Relaxed structures: Mn3AlC

In Mn3AlC, a fraction x of the Mn atoms was replaced by Sc. Every composition used one cell of 10 atoms with 6 of these sites, and the atoms and the lattice relaxed.

Mn3AlC (Pm-3m), spin-polarized, relaxed in r2SCAN (VASP):
{"group": "Pm-3m", "cell": {"a": 3.96}, "sites": [["Al", "1a", 0, 0, 0], ["C", "1b", 0.5, 0.5, 0.5], ["Mn", "3c", 0, 0.5, 0.5]]}

ScMn2AlC (P4/mmm), spin-polarized, relaxed in r2SCAN (VASP):
{"group": "P4/mmm", "cell": {"a": 4.119, "c": 4.408}, "sites": [["Al", "1a", 0, 0, 0], ["C", "1d", 0.5, 0.5, 0.5], ["Mn", "2e", 0, 0.5, 0.5], ["Sc", "1c", 0.5, 0.5, 0]]}

ScMn2AlC (P4/mmm), spin-polarized, relaxed in PBEsol (VASP):
{"group": "P4/mmm", "cell": {"a": 3.83, "c": 4.306}, "sites": [["Al", "1a", 0, 0, 0], ["C", "1d", 0.5, 0.5, 0.5], ["Mn", "2e", 0, 0.5, 0.5], ["Sc", "1c", 0.5, 0.5, 0]]}

Sc2MnAlC (P4/mmm), relaxed in r2SCAN (VASP):
{"group": "P4/mmm", "cell": {"a": 4.548, "c": 3.697}, "sites": [["Al", "1a", 0, 0, 0], ["C", "1d", 0.5, 0.5, 0.5], ["Mn", "1c", 0.5, 0.5, 0], ["Sc", "2e", 0, 0.5, 0.5]]}

Sc2MnAlC (P4/mmm), relaxed in PBEsol (VASP):
{"group": "P4/mmm", "cell": {"a": 4.493, "c": 3.691}, "sites": [["Al", "1a", 0, 0, 0], ["C", "1d", 0.5, 0.5, 0.5], ["Mn", "1c", 0.5, 0.5, 0], ["Sc", "2e", 0, 0.5, 0.5]]}

Sc5MnAl2C2 (I4/mmm), spin-polarized, relaxed in PBEsol (VASP):
{"group": "I4/mmm", "cell": {"a": 6.314, "c": 8.373}, "sites": [["Al", "4c", 0, 0.5, 0], ["C", "4e", 0, 0, 0.2364], ["Mn", "2a", 0, 0, 0], ["Sc", "2b", 0, 0, 0.5], ["Sc", "8f", 0.25, 0.25, 0.25]]}
